Relaxed structures: IrO2

Films of IrO2 with (001) faces were cut to different thicknesses. Each has the bulk's composition, and bare surfaces. The in-plane lattice was held at the bulk's, and all atoms relaxed.

The (001) surface of IrO2 (P42/mnm), 7.9 Å film, relaxed in PBEsol (Quantum ESPRESSO):
15
Lattice="4.479 0 0 0 4.479 0 0 0 19.3293" pbc="T T F"
O 1.331 1.331 6.503
O 3.148 3.148 6.503
Ir 0 0 6.644
Ir 2.24 2.24 8.009
O 3.604 0.875 8.126
O 0.875 3.604 8.126
Ir 0 0 9.665
O 1.387 1.387 9.665
O 3.092 3.092 9.665
O 3.604 0.875 11.203
O 0.875 3.604 11.203
Ir 2.24 2.24 11.32
Ir 0 0 12.685
O 1.331 1.331 12.826
O 3.148 3.148 12.826

The (001) surface of IrO2 (P42/mnm), 9.5 Å film, relaxed in PBEsol (Quantum ESPRESSO):
18
Lattice="4.479 0 0 0 4.479 0 0 0 20.9116" pbc="T T F"
O 1.329 1.329 6.495
O 3.15 3.15 6.495
Ir 0 0 6.671
Ir 2.24 2.24 7.971
O 3.605 0.874 8.143
O 0.874 3.605 8.143
O 1.38 1.38 9.636
O 3.099 3.099 9.636
Ir 0 0 9.735
Ir 2.24 2.24 11.177
O 3.619 0.86 11.275
O 0.86 3.619 11.275
O 1.365 1.365 12.768
O 3.114 3.114 12.768
Ir 0 0 12.94
Ir 2.24 2.24 14.24
O 3.568 0.911 14.417
O 0.911 3.568 14.417
